Tetragonal EuB2 from first principles

EuB2 was modelled from EuC2 (I4/mmm) by replacing C by B.

PBEsol: plane-wave DFT (our DFT code), gave the structure
HSE06: hybrid DFT (our DFT code), relaxed for itself
PBEsol+U: plane-wave DFT (VASP; U = 6 eV on Eu f), at the PBEsol geometry

Computing times, on virtual CPUs of a shared Intel Xeon server
Method | k-points | One run
PBEsol (our DFT code) | 13×13×13 | 2.5 min on 1 CPU
PBEsol+U (VASP) | 13×13×13 | not given
r2SCAN (our DFT code) | 13×13×13 | 2.3 min on 1 CPU
HSE06 (our DFT code) | 11×11×11 | 1.8 min on 8 CPUs
HSE12s (our DFT code) | 11×11×11 | 1.9 min on 8 CPUs
One run is the wall time to compute the 3-atom cell from scratch, at fixed geometry with those k-points, plus any analysis of its bands, orbitals and charges, which differs between methods.

A machine-learned potential finds that this structure, once disturbed, distorts and gains at least 1007 meV per atom. PBEsol: This metal's phonons change too much with the k-mesh or smearing to give. PBEsol: Without U the 4f levels lie too near the Fermi level. HSE06: An open 4f shell can settle in one of several states, which need not be the lowest. PBEsol+U: An open 4f shell can settle in one of several states. HSE06 tends to make a metal's bands too wide and its moments too large, so a GGA is often nearer to measurement. The density of states is a broadened average over interpolated bands, and can be 20% or more from the value at the Fermi level itself. Bulk EuB2 was computed with parallel spins. At its relaxed geometry under PBEsol, the lower of two antiparallel starts ends about 35 meV per magnetic atom lower, so the moment, gap and stability given are not the ground state's.

The crystal is tetragonal (I4/mmm). Its primitive cell in POSCAR format:
EuB2
1.0
-1.8737 1.8737 3.3108
1.8737 -1.8737 3.3108
1.8737 1.8737 -3.3108
B Eu
2 1
Direct
0.3819 0.3819 0
0.6181 0.6181 0
0 0 0

Method | Formation energy (eV/atom) | Spin moment per atom (μB) | Volume per atom (Å³) | Density of states at E_F (states/eV per atom)
PBEsol | 0.681 | 2.15 | 15.50 | 1.26
HSE06 | 0.983 | 2.30 | 17.16 | 0.31
PBEsol+U | n/a | 2.22 | n/a | 0.84

It has no band gap in PBEsol, and the states at the Fermi level are mainly Eu f. It has none in HSE06 or HSE12s either.

At 0 K, PBEsol finds it unstable against strain, though the hybrid HSE12s in our DFT code finds no imaginary vibration at the zone centre. In PBEsol it is unstable against its elements.